Relaxed structures: MgCd3Hg3S7

The amount of Au in MgCd3Hg3S7 was varied, by putting it in place of one Hg atom (site 3 of 3) in cells of 42 and 28 atoms. In each cell the atoms and the lattice relaxed.

MgCd3Hg3S7 (Cm), relaxed in PBEsol (our DFT code):
{"group": "Cm", "cell": {"a": 17.932, "b": 4.126, "c": 10.055, "beta": 111.99}, "sites": [["Cd", "2a", 0.2127, 0.5, 0.1414], ["Cd", "2a", 0.2884, 0, 0.8579], ["Cd", "2a", 0.4278, 0, 0.2816], ["Hg", "2a", 0.073, 0.5, 0.7205], ["Hg", "2a", 0.14, 0, 0.4253], ["Hg", "2a", 0.3583, 0.5, 0.5725], ["Mg", "2a", 0.0008, 0, 0.9989], ["S", "2a", 0.0676, 0.5, 0.9698], ["S", "2a", 0.1448, 0, 0.6812], ["S", "2a", 0.2143, 0.5, 0.3932], ["S", "2a", 0.2838, 0, 0.1059], ["S", "2a", 0.3612, 0.5, 0.8274], ["S", "2a", 0.4302, 0, 0.5336], ["S", "2a", 0.4974, 0.5, 0.2408]]}

MgCd3Hg3S7 (Cm), relaxed in LDA (SIESTA):
{"group": "Cm", "cell": {"a": 17.817, "b": 4.104, "c": 9.959, "beta": 112.01}, "sites": [["Cd", "2a", 0.2138, 0.5, 0.1424], ["Cd", "2a", 0.2878, 0, 0.8562], ["Cd", "2a", 0.4271, 0, 0.2832], ["Hg", "2a", 0.0755, 0.5, 0.7247], ["Hg", "2a", 0.1383, 0, 0.4196], ["Hg", "2a", 0.3589, 0.5, 0.5721], ["Mg", "2a", 0.0004, 0, 0.9978], ["S", "2a", 0.0682, 0.5, 0.9728], ["S", "2a", 0.1448, 0, 0.6791], ["S", "2a", 0.2144, 0.5, 0.3936], ["S", "2a", 0.2836, 0, 0.1053], ["S", "2a", 0.3605, 0.5, 0.8274], ["S", "2a", 0.4317, 0, 0.5364], ["S", "2a", 0.4951, 0.5, 0.2394]]}

Au substituting for Hg (site 3 of 3) in MgCd3Hg3S7 (Cm), 11.1% Au, relaxed in r2SCAN (our DFT code):
42
Lattice="-3.8179 -0.0803 9.3745 9.0637 -6.1686 0.0522 9.0788 6.1907 -0.049" pbc="T T T"
S 13.815 -2.092 1.001
S 4.728 0.009 1.014
S 13.814 2.046 0.954
Cd 3.31 -2.068 1.323
Cd 12.386 -0.029 1.297
Cd 3.261 2.061 1.333
S 17.19 -0.018 2.236
S 8.106 2.023 2.158
S 8.099 -2.074 2.284
Cd 6.693 4.096 2.594
Cd 6.672 -4.143 2.661
Cd 6.648 -0.016 2.698
S 2.432 -2.058 3.714
S 11.48 -0.049 3.682
S 2.298 2.089 3.696
Hg 10.054 2.049 3.768
Hg 0.893 -0.041 4.006
Hg 9.868 -1.998 4.15
S 5.751 4.049 4.943
S 5.76 -4.144 5.029
S 5.927 0.002 5.112
Hg 4.303 1.883 5.222
Hg 4.411 -1.971 5.398
Hg 13.404 -0.025 5.386
S 9.185 2.011 6.241
S -0.009 -0.054 6.406
S 8.963 -1.925 6.512
Hg 7.625 4.012 6.664
Hg 7.641 -4.099 6.776
Au 7.899 0.319 7.21
S 3.391 1.984 7.678
S 3.388 -2.129 7.768
S 12.477 -0.085 7.768
Cd 10.999 -2.144 8.028
Cd 11.034 1.99 7.996
Cd 1.944 -0.059 8.061
S 6.599 3.995 9.029
S 6.56 -4.237 9.119
S 6.549 -0.162 9.107
Mg 5.253 1.944 9.267
Mg 5.281 6.054 9.301
Mg 5.22 -2.207 9.389

Au substituting for Hg (site 3 of 3) in MgCd3Hg3S7 (Cm), 11.1% Au, relaxed in PBEsol (our DFT code):
42
Lattice="-3.8034 -0.0827 9.2844 8.9967 -6.1423 0.0402 8.9975 6.1431 -0.0697" pbc="T T T"
Mg 8.955 -2.134 0.011
S 13.693 2.01 0.914
S 13.704 -2.09 0.965
S 4.71 -0.002 1.014
Cd 12.274 -0.048 1.235
Cd 3.301 -2.063 1.304
Cd 3.253 2.035 1.304
S 17.038 -0.035 2.198
S 8.045 2.008 2.156
S 8.022 -2.074 2.278
Cd 6.611 -4.13 2.63
Cd 6.632 4.059 2.551
Cd 6.615 -0.016 2.684
S 11.372 -0.053 3.6
S 2.301 2.055 3.645
S 2.414 -2.047 3.669
Hg 9.964 2.034 3.791
Hg 0.895 -0.04 3.959
Hg 9.834 -2.026 4.076
S 5.688 4.03 4.881
S 5.709 -4.124 4.98
S 5.858 -0.002 5.081
Hg 4.267 1.91 5.204
Hg 4.355 -1.989 5.337
Hg 13.276 -0.034 5.282
S 9.043 1.972 6.177
S -0.009 -0.048 6.333
S 8.904 -1.937 6.403
Hg 7.562 4.006 6.576
Hg 7.6 -4.075 6.694
Au 7.691 0.235 6.984
S 12.347 -0.099 7.643
S 3.336 1.964 7.602
S 3.323 -2.136 7.671
Cd 10.894 -2.145 7.925
Cd 10.903 1.945 7.883
Cd 1.913 -0.073 7.982
S 6.545 3.963 8.917
S 6.516 -4.225 9.008
S 6.473 -0.184 8.979
Mg 5.208 1.918 9.175
Mg 5.216 6.007 9.188

Au substituting for Hg (site 3 of 3) in MgCd3Hg3S7 (Cm), 11.1% Au, relaxed in LDA (SIESTA):
42
Lattice="-3.7856 -0.0771 9.1973 8.9437 -6.1002 0.032 8.9477 6.1056 -0.0689" pbc="T T T"
S 13.63 -2.079 0.943
S 13.618 2.005 0.896
S 4.682 0.006 1
Cd 12.222 -0.044 1.199
Cd 3.3 -2.044 1.309
Cd 3.243 2.028 1.312
S 7.967 2.007 2.12
S 7.951 -2.06 2.237
S 16.909 -0.029 2.162
Cd 6.556 -4.098 2.615
Cd 6.576 4.043 2.552
Cd 6.572 -0.011 2.652
S 11.325 -0.055 3.547
S 2.41 -2.025 3.646
S 2.264 2.045 3.616
Hg 9.92 2.018 3.68
Hg 0.866 -0.048 3.9
Hg 9.756 -1.985 4.004
S 5.683 -4.095 4.949
S 5.649 3.989 4.86
S 5.86 -0.006 5.036
Hg 4.24 1.868 5.132
Hg 13.208 -0.033 5.234
Hg 4.346 -1.967 5.303
S 9.028 1.993 6.082
S 8.85 -1.897 6.332
S -0.028 -0.048 6.271
Hg 7.577 -4.023 6.65
Hg 7.523 3.959 6.552
Au 7.652 0.279 6.916
S 3.304 1.947 7.515
S 3.29 -2.115 7.604
S 12.261 -0.099 7.573
Cd 10.822 -2.135 7.827
Cd 10.836 1.936 7.796
Cd 1.884 -0.068 7.891
S 6.481 -4.196 8.936
S 6.431 -0.166 8.907
S 6.507 3.941 8.868
Mg 5.167 1.911 9.076
Mg 5.184 5.972 9.099
Mg 5.128 -2.196 9.193

Au substituting for Hg (site 3 of 3) in MgCd3Hg3S7 (Cm), 16.7% Au, relaxed in r2SCAN (our DFT code):
28
Lattice="-0.0159 -8.2385 0.0943 9.0405 -2.0421 0.033 -3.7905 4.005 9.3169" pbc="T T T"
S 4.724 -8.268 1.072
S 4.691 -4.142 1.058
Cd 3.268 -6.22 1.373
Cd 3.267 -2.061 1.358
S 8.063 -6.221 2.278
S 8.092 -2.093 2.263
Cd 6.651 -4.144 2.681
Cd 6.62 -8.273 2.781
S 2.366 -2.011 3.745
S 2.361 -6.248 3.756
Hg 0.979 -4.13 3.865
Hg 0.787 0.006 4.112
S 5.708 -4.174 5.032
S 5.921 -0.04 5.1
Hg 4.334 -6.344 5.382
Hg 4.379 -1.998 5.367
S 0.071 -4.182 6.317
S -0.11 0.067 6.48
Hg -1.431 -2.13 6.703
Au -1.163 2.302 7.131
S 3.362 -2.157 7.741
S 3.384 -6.307 7.8
Cd 1.95 -4.24 8.046
Cd 1.91 -0.099 8.033
S -2.483 -2.249 9.066
S -2.495 1.839 9.059
Mg 5.214 -2.254 9.331
Mg 5.254 1.894 9.304

Au substituting for Hg (site 3 of 3) in MgCd3Hg3S7 (Cm), 16.7% Au, relaxed in PBEsol (our DFT code) (doubtful: this method may have relaxed the cell to another structure than the given one):
28
Lattice="0.0015 -8.1651 0.0102 9.0026 -2.0431 -0.0126 -3.8068 4.0721 9.2768" pbc="T T T"
S 4.708 -8.174 0.993
S 4.703 -4.081 0.979
Cd 3.279 -6.128 1.295
Cd 3.252 -2.044 1.28
S 8.049 -6.136 2.232
S 8.048 -2.038 2.221
Cd 6.614 -8.169 2.65
Cd 6.635 -4.086 2.601
S 2.366 -6.13 3.647
S 2.365 -2.038 3.652
Hg 0.904 -4.081 3.979
Hg 0.887 -0.002 3.977
S 5.712 -4.086 4.944
S 5.804 -0.003 5.019
Hg 4.293 -6.175 5.289
Hg 4.297 -1.996 5.297
S -0.033 -4.163 6.328
S -0.036 0.069 6.33
Hg -1.389 -2.047 6.643
Au -1.379 2.044 6.751
S 3.351 -6.135 7.659
S 3.335 -2.056 7.656
Cd 1.906 -0.006 7.945
Cd 1.903 -4.102 7.953
S -2.465 -2.057 8.965
S -2.479 2.018 8.957
Mg -3.794 -0.014 9.259
Mg -3.784 4.058 9.251

Au substituting for Hg (site 3 of 3) in MgCd3Hg3S7 (Cm), 16.7% Au, relaxed in LDA (SIESTA):
28
Lattice="-0.0048 -8.1191 0.0623 8.9379 -2.0247 0.0039 -3.7734 3.9865 9.1627" pbc="T T T"
S 4.684 -8.144 1.015
S 4.658 -4.079 1.009
Cd 3.266 -6.12 1.334
Cd 3.249 -2.037 1.293
S 7.959 -6.119 2.23
S 7.958 -2.054 2.201
Cd 6.567 -4.082 2.628
Cd 6.549 -8.141 2.689
S 2.36 -1.98 3.639
S 2.338 -6.15 3.656
Hg 0.962 -4.057 3.822
Hg 0.789 -0.006 3.979
S 5.634 -4.095 4.936
S 5.849 -0.019 5.008
Hg 4.273 -6.219 5.266
Hg 4.306 -1.955 5.26
S 0.042 -4.093 6.197
S -0.09 0.053 6.322
Hg -1.417 -2.076 6.608
Au -1.266 2.181 6.819
S 3.311 -6.179 7.619
S 3.293 -2.098 7.584
Cd 1.892 -4.148 7.87
Cd 1.866 -0.07 7.867
S -2.451 -2.161 8.92
S -2.461 1.876 8.892
Mg -3.756 3.92 9.12
Mg 5.15 -2.164 9.152
